BaBS3 (P1)

The starting structure is a calculated one from the Alexandria database (agm005833243).

How was it computed?
Structure relaxed by PBEsol in our DFT code. Also run on that structure: the hybrid HSE06 (our DFT code). Relaxed separately: the machine-learned potential SevenNet-0 and r2SCAN (our DFT code).

Computing times, on virtual CPUs of a shared AMD EPYC server
Method | k-points | One run
PBEsol (our DFT code) | 6×4×3 | 53 s on 1 CPU
r2SCAN (our DFT code) | 6×4×3 | 46 s on 1 CPU
mBEEF (VASP) | 6×4×3 | not given
HSE06 (our DFT code) | 4×3×2 | 80 s on 1 CPU
r2SCAN0 (our DFT code) | 4×3×2 | 2.1 min on 1 CPU
SevenNet-0 | n/a | under 1 s on 1 CPU
One run is the wall time to compute the 10-atom cell from scratch, at fixed geometry with those k-points, plus any analysis of its bands, orbitals and charges, which differs between methods.

The formation energy's elemental references include the S8 molecule.

What does the calculation predict?
Property | PBEsol | HSE06 | SevenNet-0 | r2SCAN
Band gap (eV) | 1.58 | 2.51 | n/a | 2.01
Formation energy (eV/atom) | −1.131 | n/a | −1.138 | −1.305
Volume per atom (Å³) | 24.51 | n/a | 26.41 | 25.77
Mean static permittivity | 9.9 | n/a | n/a | 9.2
Bulk modulus (GPa) | 28 | n/a | 20 | 27
Harmonic-mean electron mass (m_e) | n/a | n/a | n/a | 1.156

In PBEsol the valence edge is mainly S p; the conduction edge is mainly B p and S p. r2SCAN0 typically makes a semiconductor's gap 0.7 eV too wide. The hybrid r2SCAN0 in our DFT code disagrees on the band gap, giving 3.37 eV.

What is known of its stability?
At 0 K, PBEsol finds no imaginary vibration at the zone centre.

Where are the atoms?
The crystal is triclinic, P1 (No. 1), with a = 4.352 Å, b = 6.578 Å, c = 9.302 Å, α = 70.5°, β = 77.8°, γ = 88.4°. Its sites are B (0.274, 0.324, 0.230), (0.539, 0.588, 0.875); S (0.395, 0.586, 0.076), (0.406, 0.065, 0.234), (0.580, 0.362, 0.806), (0.617, 0.867, 0.748), (0.806, 0.645, 0.337), (0.979, 0.337, 0.396); Ba (0.995, 0.995, 0.996), (0.193, 0.676, 0.564). B has 3 S at 1.77 to 1.84 Å.